Relaxed structures: In7AlP7As

One point defect at a time was put into In7AlP7As: P vacancy (site 2 of 7); In vacancy (site 4 of 7). The perfect cell has 32 atoms. Its lattice was held, and the atoms relaxed.

In7AlP7As (Pm), relaxed in r2SCAN:
{"group": "Pm", "cell": {"a": 7.196, "b": 4.155, "c": 13.784, "beta": 100.03}, "sites": [["Al", "1a", 0.9993, 0, 0.0005], ["As", "1a", 0.1882, 0, 0.5646], ["In", "1a", 0.249, 0, 0.7572], ["In", "1a", 0.5054, 0, 0.4977], ["In", "1a", 0.7509, 0, 0.2459], ["In", "1b", 0.2462, 0.5, 0.2447], ["In", "1b", 0.5007, 0.5, 0.0014], ["In", "1b", 0.7547, 0.5, 0.7549], ["In", "1b", 0.9929, 0.5, 0.497], ["P", "1a", 0.4371, 0, 0.3084], ["P", "1a", 0.7018, 0, 0.0582], ["P", "1a", 0.9401, 0, 0.8247], ["P", "1b", 0.1697, 0.5, 0.0546], ["P", "1b", 0.4393, 0.5, 0.8146], ["P", "1b", 0.6888, 0.5, 0.5655], ["P", "1b", 0.936, 0.5, 0.3101]]}

In7AlP7As (Pm), relaxed in PBEsol:
{"group": "Pm", "cell": {"a": 7.163, "b": 4.139, "c": 13.722, "beta": 100.05}, "sites": [["Al", "1a", 0.9998, 0, 0.0008], ["As", "1a", 0.1883, 0, 0.5646], ["In", "1a", 0.2489, 0, 0.7574], ["In", "1a", 0.5057, 0, 0.4976], ["In", "1a", 0.7507, 0, 0.2459], ["In", "1b", 0.2464, 0.5, 0.2448], ["In", "1b", 0.5007, 0.5, 0.0015], ["In", "1b", 0.7547, 0.5, 0.7548], ["In", "1b", 0.9926, 0.5, 0.4968], ["P", "1a", 0.4371, 0, 0.3084], ["P", "1a", 0.7012, 0, 0.0582], ["P", "1a", 0.9397, 0, 0.8245], ["P", "1b", 0.1704, 0.5, 0.0547], ["P", "1b", 0.4393, 0.5, 0.8146], ["P", "1b", 0.6886, 0.5, 0.5655], ["P", "1b", 0.9359, 0.5, 0.3099]]}

A neutral P vacancy (site 2 of 7) in In7AlP7As (Pm), 32-atom cell, spin-polarized, relaxed in r2SCAN:
31
Lattice="-7.1963 4.1549 0.0002 -7.1963 -4.1549 0.0002 4.7971 0 13.5733" pbc="T T T"
Al -7.204 -4.138 0.024
In -10.701 -2.077 0.03
Al -7.204 -0.017 0.024
In -10.756 2.077 0.053
P -6.074 2.077 0.712
P -6.086 -2.077 0.754
P -9.443 0.03 0.927
P -2.246 -0.03 0.927
In -5.664 2.077 3.215
In -6.055 -2.077 3.33
In -2.259 -0.152 3.558
In -9.456 0.152 3.558
P -11.971 0.04 4.234
P -4.774 -0.04 4.234
P -8.413 -2.077 4.267
In -1.451 -2.077 6.143
In -4.852 0.018 6.826
In 2.344 -0.018 6.826
In -1.198 2.077 6.813
P -3.624 -2.077 7.594
As -0.145 -0.164 7.573
As -7.341 0.164 7.574
P -3.603 2.077 7.68
In -3.57 -2.077 10.184
In -7.254 0.033 10.229
In -0.058 -0.033 10.228
In -3.593 2.077 10.243
P -6.004 -2.077 11.004
P -5.999 2.077 11.084
P -9.627 0.005 11.204
P -2.431 -0.005 11.203

A neutral P vacancy (site 2 of 7) in In7AlP7As (Pm), 32-atom cell, spin-polarized, relaxed in PBEsol:
31
Lattice="-7.1632 4.1387 0.0019 -7.1632 -4.1387 0.0019 4.7719 0 13.5102" pbc="T T T"
Al -7.167 -4.121 0.03
In -10.651 -2.069 0.038
Al -7.167 -0.018 0.03
In -10.703 2.069 0.058
P -6.042 2.069 0.709
P -6.05 -2.069 0.755
P -9.401 0.03 0.935
P -2.238 -0.03 0.933
In -5.659 2.069 3.212
In -6.024 -2.069 3.321
In -2.252 -0.149 3.546
In -9.415 0.149 3.548
P -11.915 0.042 4.225
P -4.752 -0.042 4.223
P -8.371 -2.069 4.259
In -1.465 -2.069 6.058
In -8.34 -2.069 6.796
In -4.835 0.019 6.802
In 2.328 -0.019 6.801
As -0.158 -0.189 7.533
As -7.321 0.189 7.534
P -3.603 -2.069 7.551
P -3.58 2.069 7.641
In -3.551 -2.069 10.131
In -7.224 0.035 10.183
In -0.061 -0.035 10.181
In -3.577 2.069 10.19
P -5.977 -2.069 10.95
P -5.971 2.069 11.036
P -2.424 -0.005 11.148
P -9.587 0.005 11.15

A neutral In vacancy (site 4 of 7) in In7AlP7As (Pm), 32-atom cell, spin-polarized, relaxed in r2SCAN:
31
Lattice="-7.1963 4.1549 0.0002 -7.1963 -4.1549 0.0002 4.7971 0 13.5733" pbc="T T T"
P -6.321 -2.077 0.736
P -9.44 -0.049 0.749
P -2.244 0.049 0.749
P -6.094 2.077 0.7
In -6.037 -2.077 3.274
In -9.57 -0.003 3.285
In -2.374 0.003 3.284
In -6.002 2.077 3.276
P -11.986 0.007 4.152
P -4.79 -0.007 4.152
P -8.392 2.077 4.181
P -8.415 -2.077 4.264
In -1.234 -2.077 6.717
In -11.948 -0.002 6.722
In -4.752 0.002 6.722
In -1.25 2.077 6.814
P -3.592 -2.077 7.657
As -7.178 0.023 7.714
As 0.018 -0.023 7.714
P -3.629 2.077 7.711
In -3.568 -2.077 10.249
In -3.68 2.077 10.314
In 0.049 -0.11 10.368
In -7.147 0.11 10.368
P -5.998 -2.077 10.998
P -9.588 -0.012 11.141
P -2.392 0.012 11.14
P -5.963 2.077 11.447
In -5.993 -2.077 13.528
Al -2.407 0.018 13.516
Al -2.407 4.137 13.516

A neutral In vacancy (site 4 of 7) in In7AlP7As (Pm), 32-atom cell, spin-polarized, relaxed in PBEsol (doubtful):
31
Lattice="-7.1632 4.1387 0.0019 -7.1632 -4.1387 0.0019 4.7719 0 13.5102" pbc="T T T"
P -6.325 -2.069 0.738
P -2.281 -0.085 0.694
P -9.445 0.085 0.696
P -6.018 2.069 0.692
In -9.532 0.014 3.224
In -2.369 -0.014 3.222
In -6.017 -2.069 3.261
In -5.974 2.069 3.257
P -11.929 0.008 4.131
P -4.766 -0.008 4.129
P -8.399 -2.069 4.222
P -8.353 2.069 4.163
In -1.224 -2.069 6.69
In -11.895 0.001 6.692
In -4.732 -0.001 6.69
In -1.265 2.069 6.775
P -3.575 -2.069 7.619
As -7.146 0.017 7.692
As 0.017 -0.017 7.69
P -3.631 2.069 7.688
In -3.548 -2.069 10.197
In 0.062 -0.115 10.343
In -7.101 0.115 10.345
In -3.67 2.069 10.281
P -5.957 -2.069 10.975
P -9.539 -0.012 11.088
P -2.376 0.012 11.086
P -5.925 2.069 11.502
In -5.884 -2.069 13.505
Al -2.409 0.042 13.461
Al -2.409 4.096 13.461
